Relaxed structures: BI3

Hydrostatic pressure was applied to BI3. The atoms and the lattice relaxed at each pressure.

BI3 (P63/m), relaxed in HSE06+D3 (VASP):
{"group": "P6_3/m", "cell": {"a": 7.246, "c": 7.698}, "sites": [["B", "2c", "1/3", "2/3", 0.25], ["I", "6h", 0.0541, 0.3644, 0.25]]}

BI3 (P63/m), relaxed in rVV10 (our DFT code):
{"group": "P6_3/m", "cell": {"a": 6.948, "c": 7.123}, "sites": [["B", "2c", "1/3", "2/3", 0.25], ["I", "6h", 0.0352, 0.3495, 0.25]]}

BI3 (P63/m), relaxed in r2SCAN+D3(BJ) (our DFT code):
{"group": "P6_3/m", "cell": {"a": 7.039, "c": 7.292}, "sites": [["B", "2c", "1/3", "2/3", 0.25], ["I", "6h", 0.0421, 0.3565, 0.25]]}

BI3 (P63/m), relaxed in LDA (GPAW):
{"group": "P6_3/m", "cell": {"a": 6.797, "c": 6.85}, "sites": [["B", "2c", "1/3", "2/3", 0.25], ["I", "6h", 0.0354, 0.3451, 0.25]]}

BI3 (P63/m), relaxed in r2SCAN+D4 (VASP):
{"group": "P6_3/m", "cell": {"a": 7.059, "c": 7.332}, "sites": [["B", "2c", "1/3", "2/3", 0.25], ["I", "6h", 0.0432, 0.3572, 0.25]]}

BI3 (P63/m), relaxed in vdW-DF-C09 (SIESTA):
{"group": "P6_3/m", "cell": {"a": 6.898, "c": 7.035}, "sites": [["B", "2c", "1/3", "2/3", 0.25], ["I", "6h", 0.0288, 0.3484, 0.25]]}

BI3 (P63/m), at 2 GPa, relaxed in rVV10 (our DFT code):
{"group": "P6_3/m", "cell": {"a": 6.702, "c": 6.743}, "sites": [["B", "2c", "1/3", "2/3", 0.25], ["I", "6h", 0.0224, 0.3421, 0.25]]}

BI3 (P63/m), at 2 GPa, relaxed in r2SCAN+D4 (VASP):
{"group": "P6_3/m", "cell": {"a": 6.725, "c": 6.8}, "sites": [["B", "2c", "1/3", "2/3", 0.25], ["I", "6h", 0.0267, 0.3463, 0.25]]}

BI3 (P63/m), at 2 GPa, relaxed in vdW-DF-C09 (SIESTA):
{"group": "P6_3/m", "cell": {"a": 6.649, "c": 6.643}, "sites": [["B", "2c", "1/3", "2/3", 0.25], ["I", "6h", 0.017, 0.3394, 0.25]]}

BI3 (P63/m), at 4 GPa, relaxed in rVV10 (our DFT code):
{"group": "P6_3/m", "cell": {"a": 6.563, "c": 6.53}, "sites": [["B", "2c", "1/3", "2/3", 0.25], ["I", "6h", 0.0157, 0.3378, 0.25]]}

BI3 (P63/m), at 4 GPa, relaxed in r2SCAN+D4 (VASP):
{"group": "P6_3/m", "cell": {"a": 6.563, "c": 6.55}, "sites": [["B", "2c", "1/3", "2/3", 0.25], ["I", "6h", 0.0189, 0.3408, 0.25]]}

BI3 (P63/m), at 4 GPa, relaxed in vdW-DF-C09 (SIESTA):
{"group": "P6_3/m", "cell": {"a": 6.508, "c": 6.425}, "sites": [["B", "2c", "1/3", "2/3", 0.25], ["I", "6h", 0.0104, 0.3343, 0.25]]}

BI3 (P63/m), at 6 GPa, relaxed in rVV10 (our DFT code):
{"group": "P6_3/m", "cell": {"a": 6.462, "c": 6.378}, "sites": [["B", "2c", "1/3", "2/3", 0.25], ["I", "6h", 0.011, 0.3346, 0.25]]}

BI3 (P63/m), at 6 GPa, relaxed in r2SCAN+D4 (VASP):
{"group": "P6_3/m", "cell": {"a": 6.452, "c": 6.381}, "sites": [["B", "2c", "1/3", "2/3", 0.25], ["I", "6h", 0.0137, 0.3371, 0.25]]}

BI3 (P63/m), at 6 GPa, relaxed in vdW-DF-C09 (SIESTA):
{"group": "P6_3/m", "cell": {"a": 6.406, "c": 6.271}, "sites": [["B", "2c", "1/3", "2/3", 0.25], ["I", "6h", 0.0055, 0.3308, 0.25]]}

BI3 (P63/m), at 8 GPa, relaxed in rVV10 (our DFT code):
{"group": "P6_3/m", "cell": {"a": 6.382, "c": 6.259}, "sites": [["B", "2c", "1/3", "2/3", 0.25], ["I", "6h", 0.0073, 0.332, 0.25]]}

BI3 (P63/m), at 8 GPa, relaxed in LDA (GPAW):
{"group": "P6_3/m", "cell": {"a": 6.24, "c": 6.063}, "sites": [["B", "2c", "1/3", "2/3", 0.25], ["I", "6h", 0.0036, 0.3287, 0.25]]}

BI3 (P63/m), at 8 GPa, relaxed in r2SCAN+D4 (VASP):
{"group": "P6_3/m", "cell": {"a": 6.365, "c": 6.253}, "sites": [["B", "2c", "1/3", "2/3", 0.25], ["I", "6h", 0.0097, 0.3342, 0.25]]}

BI3 (P63/m), at 8 GPa, relaxed in vdW-DF-C09 (SIESTA):
{"group": "P6_3/m", "cell": {"a": 6.325, "c": 6.149}, "sites": [["B", "2c", "1/3", "2/3", 0.25], ["I", "6h", 0.0018, 0.328, 0.25]]}
